Relaxed structures: Ga4Al3P3As4

One point defect at a time was put into Ga4Al3P3As4: As-on-Al antisite (next to 1 As and 3 P); H interstitial. The perfect cell has 28 atoms. Its lattice was held, and the atoms relaxed.

Ga4Al3P3As4 (Cm), relaxed in HSE06:
{"group": "Cm", "cell": {"a": 28.23, "b": 3.959, "c": 5.581, "beta": 101.4}, "sites": [["Al", "2a", 0.0007, 0, 0.9941], ["Al", "2a", 0.146, 0, 0.1555], ["Al", "2a", 0.356, 0.5, 0.8662], ["As", "2a", 0.0742, 0, 0.8248], ["As", "2a", 0.2845, 0.5, 0.5357], ["As", "2a", 0.4272, 0.5, 0.6773], ["As", "2a", 0.5, 0, 0.248], ["Ga", "2a", 0.0738, 0.5, 0.567], ["Ga", "2a", 0.2124, 0.5, 0.721], ["Ga", "2a", 0.2851, 0, 0.2773], ["Ga", "2a", 0.426, 0, 0.4198], ["P", "2a", 0.1443, 0.5, 0.3937], ["P", "2a", 0.2142, 0, 0.9651], ["P", "2a", 0.3557, 0, 0.1043]]}

Ga4Al3P3As4 (Cm), relaxed in r2SCAN+rVV10:
{"group": "Cm", "cell": {"a": 28.107, "b": 3.938, "c": 5.563, "beta": 101.4}, "sites": [["Al", "2a", 0.0006, 0, 0.9942], ["Al", "2a", 0.1461, 0, 0.1554], ["Al", "2a", 0.3559, 0.5, 0.8659], ["As", "2a", 0.0742, 0, 0.8246], ["As", "2a", 0.2844, 0.5, 0.535], ["As", "2a", 0.4272, 0.5, 0.6771], ["As", "2a", 0.5, 0, 0.2488], ["Ga", "2a", 0.0738, 0.5, 0.5671], ["Ga", "2a", 0.2125, 0.5, 0.7207], ["Ga", "2a", 0.2851, 0, 0.2771], ["Ga", "2a", 0.4261, 0, 0.4199], ["P", "2a", 0.1443, 0.5, 0.3945], ["P", "2a", 0.2144, 0, 0.9647], ["P", "2a", 0.3558, 0, 0.1051]]}

A neutral As-on-Al antisite (next to 1 As and 3 P) in Ga4Al3P3As4 (Cm), 28-atom cell, relaxed in HSE06:
28
Lattice="-1.1049 -3.9594 5.4706 1.1049 -3.9594 -5.4706 14.1148 1.9797 0.0055" pbc="T T T"
Al 15.2 -1.979 -5.425
As 12.936 -1.98 -4.504
As 2.802 -3.958 -3.697
Ga 12.689 -3.962 -3.1
As 6.656 -3.954 -2.91
Ga 2.569 -5.943 -2.296
Ga 2.543 -1.975 -2.298
P 10.508 -4.08 -2.226
Ga 6.374 -5.939 -1.505
Ga 6.319 -1.978 -1.516
As 0.298 -5.949 -1.357
As 0.28 -1.969 -1.358
As 10.149 -1.981 -0.869
P 4.193 -5.94 -0.561
P 4.155 -1.978 -0.561
Al 0.034 -3.96 0.007
P 8.027 -5.939 0.206
P 7.893 -1.979 0.239
Al 3.927 -3.959 0.738
Al 3.913 0.001 0.741
As 11.924 -1.981 0.99
Ga 7.782 -3.961 1.536
Ga 7.78 0.003 1.538
As 1.716 -3.96 1.768
Ga 11.574 -3.958 2.369
As 5.558 -3.964 2.561
P 9.398 -3.842 3.247
Al 9.059 -1.98 4.638

A neutral As-on-Al antisite (next to 1 As and 3 P) in Ga4Al3P3As4 (Cm), 28-atom cell, relaxed in PBEsol:
28
Lattice="-1.1019 -3.9455 5.4552 1.1019 -3.9455 -5.4552 14.0751 1.9728 0.0053" pbc="T T T"
Al 15.155 -1.972 -5.407
As 12.894 -1.973 -4.488
As 2.795 -3.944 -3.683
Ga 12.652 -3.947 -3.086
As 6.645 -3.942 -2.9
Ga 2.564 -5.922 -2.287
Ga 2.538 -1.968 -2.291
P 10.475 -4.062 -2.223
Ga 6.356 -5.919 -1.501
Ga 6.303 -1.97 -1.516
As 0.3 -5.928 -1.355
As 0.281 -1.962 -1.357
As 10.114 -1.975 -0.868
P 4.185 -5.919 -0.564
P 4.148 -1.97 -0.568
Al 0.033 -3.945 0.011
P 7.994 -5.918 0.208
P 7.868 -1.972 0.234
Al 3.922 -3.944 0.734
Al 3.906 0 0.737
As 11.884 -1.974 0.994
Ga 7.763 -3.948 1.527
Ga 7.76 0.002 1.529
As 1.714 -3.946 1.767
Ga 11.54 -3.946 2.367
As 5.551 -3.947 2.554
P 9.368 -3.835 3.235
Al 9.024 -1.974 4.627

A neutral As-on-Al antisite (next to 1 As and 3 P) in Ga4Al3P3As4 (Cm), 28-atom cell, relaxed in r2SCAN:
28
Lattice="-1.1044 -3.9488 5.4688 1.1044 -3.9488 -5.4688 14.0906 1.9744 0.0019" pbc="T T T"
Al 15.176 -1.974 -5.429
As 12.916 -1.975 -4.505
As 2.797 -3.947 -3.696
Ga 12.67 -3.95 -3.101
As 6.646 -3.943 -2.909
Ga 2.564 -5.927 -2.296
Ga 2.537 -1.97 -2.298
P 10.491 -4.072 -2.236
Ga 6.363 -5.924 -1.506
Ga 6.306 -1.973 -1.518
As 0.298 -5.932 -1.357
As 0.28 -1.965 -1.358
As 10.132 -1.976 -0.869
P 4.186 -5.924 -0.565
P 4.146 -1.973 -0.567
Al 0.039 -3.949 0.01
P 8.009 -5.923 0.204
P 7.866 -1.974 0.238
Al 3.923 -3.948 0.738
Al 3.906 0.001 0.74
As 11.914 -1.976 0.996
Ga 7.766 -3.951 1.533
Ga 7.763 0.002 1.534
As 1.716 -3.95 1.77
Ga 11.556 -3.949 2.366
As 5.55 -3.954 2.56
P 9.382 -3.829 3.235
Al 9.041 -1.975 4.636

A neutral As-on-Al antisite (next to 1 As and 3 P) in Ga4Al3P3As4 (Cm), 28-atom cell, relaxed in r2SCAN+rVV10:
28
Lattice="-1.101 -3.9378 5.4526 1.101 -3.9378 -5.4526 14.0537 1.9689 0.0032" pbc="T T T"
Al 15.136 -1.968 -5.411
As 12.882 -1.969 -4.489
As 2.79 -3.936 -3.684
Ga 12.637 -3.941 -3.093
As 6.63 -3.931 -2.897
Ga 2.559 -5.911 -2.29
Ga 2.53 -1.964 -2.292
P 10.466 -4.061 -2.227
Ga 6.348 -5.907 -1.501
Ga 6.288 -1.967 -1.51
As 0.299 -5.917 -1.357
As 0.279 -1.958 -1.358
As 10.101 -1.97 -0.868
P 4.176 -5.908 -0.564
P 4.134 -1.967 -0.565
Al 0.038 -3.938 0.005
P 7.987 -5.907 0.207
P 7.842 -1.968 0.243
Al 3.914 -3.938 0.737
Al 3.898 0.001 0.74
As 11.879 -1.971 0.987
Ga 7.746 -3.941 1.531
Ga 7.744 0.004 1.533
As 1.71 -3.939 1.763
Ga 11.526 -3.937 2.359
As 5.537 -3.943 2.556
P 9.359 -3.819 3.228
Al 9.017 -1.97 4.626

A neutral H interstitial in Ga4Al3P3As4 (Cm), 28-atom cell, spin-polarized, relaxed in HSE06:
29
Lattice="-1.1049 -3.9594 5.4706 1.1049 -3.9594 -5.4706 14.1148 1.9797 0.0055" pbc="T T T"
As 12.961 -2.042 -4.58
As 2.797 -3.967 -3.719
Ga 12.643 -3.959 -3.085
As 6.639 -3.96 -2.898
Ga 2.533 -5.936 -2.304
Ga 2.65 -1.981 -2.314
P 10.449 -3.96 -2.139
Ga 6.315 -5.928 -1.476
Ga 6.364 -1.99 -1.472
As 14.375 -3.958 -1.36
As 0.416 -1.981 -1.394
Al 10.051 -5.877 -0.768
Al 10.061 -2.044 -0.769
P 4.133 -5.933 -0.549
P 4.204 -1.987 -0.542
Al 14.093 -1.953 -0.017
Al 14.116 1.955 -0.013
P 7.936 -5.906 0.27
P 7.961 -2.014 0.278
Al 3.838 -3.953 0.736
Al 3.905 -0.006 0.74
As 11.848 -1.917 0.894
Ga 7.599 -3.959 1.588
Ga 7.763 -0.001 1.56
As 1.643 -3.951 1.755
Ga 11.915 -3.959 2.196
As 5.407 -3.959 2.595
H 10.357 -3.958 2.967
P 8.886 -3.961 3.541

A neutral H interstitial in Ga4Al3P3As4 (Cm), 28-atom cell, spin-polarized, relaxed in PBEsol (doubtful):
29
Lattice="-1.1019 -3.9455 5.4552 1.1019 -3.9455 -5.4552 14.0751 1.9728 0.0053" pbc="T T T"
As 12.913 -2.06 -4.559
As 2.79 -3.958 -3.699
Ga 12.607 -3.945 -3.044
As 6.63 -3.947 -2.882
Ga 2.529 -5.915 -2.286
Ga 2.632 -1.974 -2.311
P 10.421 -3.945 -2.131
Ga 6.298 -5.909 -1.469
Ga 6.342 -1.983 -1.468
As 0.391 -1.975 -1.398
As 14.34 -3.943 -1.34
Al 10.021 -5.854 -0.768
Al 10.031 -2.037 -0.769
P 4.125 -5.912 -0.545
P 4.185 -1.98 -0.547
Al 14.049 -1.943 0.001
Al 14.071 1.944 0.003
P 7.913 -5.896 0.265
P 7.936 -1.995 0.271
Al 3.835 -3.937 0.736
Al 3.9 -0.008 0.742
As 11.802 -1.888 0.903
Ga 7.584 -3.944 1.569
Ga 7.746 -0.001 1.554
As 1.643 -3.932 1.76
Ga 11.903 -3.947 2.149
As 5.406 -3.945 2.594
H 10.305 -3.945 2.9
P 8.882 -3.946 3.518

A neutral H interstitial in Ga4Al3P3As4 (Cm), 28-atom cell, spin-polarized, relaxed in r2SCAN:
29
Lattice="-1.1044 -3.9488 5.4688 1.1044 -3.9488 -5.4688 14.0906 1.9744 0.0019" pbc="T T T"
As 12.94 -2.035 -4.578
As 2.792 -3.956 -3.716
Ga 12.624 -3.948 -3.09
As 6.63 -3.949 -2.894
Ga 2.527 -5.921 -2.306
Ga 2.64 -1.975 -2.313
P 10.435 -3.95 -2.144
Ga 6.304 -5.913 -1.475
Ga 6.352 -1.985 -1.472
As 14.351 -3.947 -1.367
As 0.411 -1.976 -1.396
Al 10.035 -5.861 -0.769
Al 10.045 -2.038 -0.77
P 4.125 -5.917 -0.554
P 4.195 -1.981 -0.548
Al 14.069 -1.949 -0.021
Al 14.091 1.951 -0.016
P 7.92 -5.891 0.27
P 7.945 -2.008 0.277
Al 3.833 -3.943 0.737
Al 3.9 -0.006 0.741
As 11.828 -1.914 0.894
Ga 7.587 -3.948 1.587
Ga 7.748 -0.001 1.561
As 1.641 -3.941 1.754
Ga 11.891 -3.949 2.193
As 5.4 -3.949 2.595
H 10.342 -3.947 2.955
P 8.875 -3.95 3.533

A neutral H interstitial in Ga4Al3P3As4 (Cm), 28-atom cell, spin-polarized, relaxed in r2SCAN+rVV10:
29
Lattice="-1.101 -3.9378 5.4526 1.101 -3.9378 -5.4526 14.0537 1.9689 0.0032" pbc="T T T"
As 12.903 -2.03 -4.563
As 2.785 -3.946 -3.706
Ga 12.59 -3.937 -3.076
As 6.614 -3.939 -2.886
Ga 2.521 -5.904 -2.297
Ga 2.638 -1.97 -2.307
P 10.408 -3.939 -2.14
Ga 6.288 -5.896 -1.472
Ga 6.338 -1.98 -1.468
As 14.314 -3.936 -1.361
As 0.413 -1.97 -1.391
Al 10.008 -5.843 -0.767
Al 10.018 -2.035 -0.769
P 4.115 -5.9 -0.553
P 4.186 -1.976 -0.546
Al 14.03 -1.943 -0.019
Al 14.053 1.944 -0.014
P 7.898 -5.875 0.268
P 7.923 -2.002 0.277
Al 3.822 -3.932 0.734
Al 3.891 -0.006 0.738
As 11.793 -1.907 0.893
Ga 7.565 -3.937 1.58
Ga 7.728 -0.001 1.554
As 1.634 -3.929 1.75
Ga 11.862 -3.937 2.19
As 5.385 -3.938 2.588
H 10.321 -3.938 2.957
P 8.848 -3.939 3.523
